Relaxed structures: LaCuOSe

Films of LaCuOSe with (100) faces were cut to different thicknesses. Each has the bulk's composition, and bare surfaces. The in-plane lattice was held at the bulk's, and all atoms relaxed.

The (100) surface of LaCuOSe (P4/nmm), 4.0 Å film, relaxed in PBEsol (VASP):
8
Lattice="4.0168 0 0 0 8.6418 0 0 0 15.0084" pbc="T T F"
Se 0 3.28 5.982
O 2.008 8.096 6.672
Cu 2.008 4.301 6.808
La 0 7.188 7.294
La 2.008 1.454 7.715
Cu 0 4.341 8.2
O 0 0.546 8.337
Se 2.008 5.362 9.026

The (100) surface of LaCuOSe (P4/nmm), 6.0 Å film, relaxed in PBEsol (VASP):
12
Lattice="4.0168 0 0 0 8.6418 0 0 0 17.0168" pbc="T T F"
Se 0 3.061 6.329
O 2.008 8.492 6.504
La 0 7.505 6.606
Cu 2.008 4.133 6.998
O 0 0.097 8.508
La 2.008 1.313 8.508
Cu 0 4.007 8.508
Se 2.008 5.999 8.508
Cu 2.008 4.133 10.019
La 0 7.505 10.41
O 2.008 8.492 10.512
Se 0 3.061 10.687

The (100) surface of LaCuOSe (P4/nmm), 8.0 Å film, relaxed in PBEsol (VASP):
16
Lattice="4.0168 0 0 0 8.6418 0 0 0 19.0252" pbc="T T F"
Se 0 3.104 6.427
O 2.008 8.252 6.455
La 0 7.221 6.68
Cu 2.008 4.12 7.093
La 2.008 1.142 8.295
O 0 8.576 8.469
Cu 0 4.318 8.613
Se 2.008 5.941 8.659
Se 0 2.7 10.366
Cu 2.008 4.324 10.412
O 2.008 0.065 10.556
La 0 7.5 10.73
Cu 0 4.522 11.933
La 2.008 1.42 12.346
O 0 0.389 12.57
Se 2.008 5.538 12.598
